Relaxed structures: GaAl3PSb3

In GaAl3PSb3, every P atom was replaced by N or As. Each began in the structure of GaAl3PSb3, and the atoms and the lattice relaxed within its symmetry.

GaAl3PSb3 (Cm), relaxed in LAK (VASP):
{"group": "Cm", "cell": {"a": 14.232, "b": 4.288, "c": 7.449, "beta": 100.06}, "sites": [["Al", "2a", 0.0054, 0.5, 0.502], ["Al", "2a", 0.2584, 0, 0.7747], ["Al", "2a", 0.483, 0.5, 0.9964], ["Ga", "2a", 0.2524, 0.5, 0.2264], ["P", "2a", 0.3117, 0.5, 0.9351], ["Sb", "2a", 0.0594, 0.5, 0.1787], ["Sb", "2a", 0.066, 0, 0.6998], ["Sb", "2a", 0.3136, 0, 0.4369]]}

GaAl3PSb3 (Cm), relaxed in PBE (SIESTA):
{"group": "Cm", "cell": {"a": 14.217, "b": 4.289, "c": 7.441, "beta": 100.08}, "sites": [["Al", "2a", 0.0052, 0.5, 0.5008], ["Al", "2a", 0.2576, 0, 0.7742], ["Al", "2a", 0.4836, 0.5, 0.9966], ["Ga", "2a", 0.2534, 0.5, 0.2286], ["P", "2a", 0.3112, 0.5, 0.9347], ["Sb", "2a", 0.0602, 0.5, 0.1783], ["Sb", "2a", 0.0653, 0, 0.6989], ["Sb", "2a", 0.3135, 0, 0.4379]]}

GaAl3NSb3 (Cm), unstable to distortion according to a learned potential, relaxed in PBE (SIESTA):
{"group": "Cm", "cell": {"a": 13.51, "b": 4.063, "c": 7.227, "beta": 100.76}, "sites": [["Al", "2a", 0.013, 0.5, 0.4981], ["Al", "2a", 0.2721, 0, 0.8226], ["Al", "2a", 0.4551, 0.5, 0.9833], ["Ga", "2a", 0.2598, 0.5, 0.1888], ["N", "2a", 0.3108, 0.5, 0.9349], ["Sb", "2a", 0.0567, 0.5, 0.1628], ["Sb", "2a", 0.0702, 0, 0.7197], ["Sb", "2a", 0.3123, 0, 0.4399]]}

GaAl3AsSb3 (Cm), relaxed in LAK (VASP):
{"group": "Cm", "cell": {"a": 14.375, "b": 4.335, "c": 7.519, "beta": 100.04}, "sites": [["Al", "2a", 0.0036, 0.5, 0.5], ["Al", "2a", 0.2558, 0, 0.7675], ["Al", "2a", 0.4887, 0.5, 0.9962], ["As", "2a", 0.3119, 0.5, 0.9365], ["Ga", "2a", 0.2516, 0.5, 0.2367], ["Sb", "2a", 0.0602, 0.5, 0.1804], ["Sb", "2a", 0.0649, 0, 0.6942], ["Sb", "2a", 0.3134, 0, 0.4384]]}

GaAl3AsSb3 (Cm), relaxed in PBE (SIESTA):
{"group": "Cm", "cell": {"a": 14.372, "b": 4.335, "c": 7.514, "beta": 100.08}, "sites": [["Al", "2a", 0.0034, 0.5, 0.5005], ["Al", "2a", 0.255, 0, 0.7659], ["Al", "2a", 0.4894, 0.5, 0.9977], ["As", "2a", 0.3117, 0.5, 0.9353], ["Ga", "2a", 0.252, 0.5, 0.2364], ["Sb", "2a", 0.0608, 0.5, 0.1815], ["Sb", "2a", 0.0644, 0, 0.6947], ["Sb", "2a", 0.3133, 0, 0.438]]}

GaAl3AsSb3 (Cm), held on the lattice of GaAl3PSb3, relaxed in PBEsol (VASP):
{"group": "Cm", "cell": {"a": 14.01, "b": 4.231, "c": 7.323, "beta": 100.15}, "sites": [["Al", "2a", 0.0035, 0.5, 0.5], ["Al", "2a", 0.2556, 0, 0.7668], ["Al", "2a", 0.4885, 0.5, 0.9984], ["As", "2a", 0.3108, 0.5, 0.9362], ["Ga", "2a", 0.2524, 0.5, 0.2356], ["Sb", "2a", 0.0622, 0.5, 0.1812], ["Sb", "2a", 0.0645, 0, 0.6958], ["Sb", "2a", 0.3124, 0, 0.4361]]}

GaAl3AsSb3 (Cm), held on the lattice of GaAl3PSb3, relaxed in PBE (SIESTA):
{"group": "Cm", "cell": {"a": 14.215, "b": 4.293, "c": 7.437, "beta": 100.12}, "sites": [["Al", "2a", 0.0036, 0.5, 0.5006], ["Al", "2a", 0.2552, 0, 0.766], ["Al", "2a", 0.4891, 0.5, 0.9978], ["As", "2a", 0.3114, 0.5, 0.9349], ["Ga", "2a", 0.2521, 0.5, 0.2362], ["Sb", "2a", 0.0609, 0.5, 0.1814], ["Sb", "2a", 0.0645, 0, 0.6951], ["Sb", "2a", 0.3131, 0, 0.438]]}
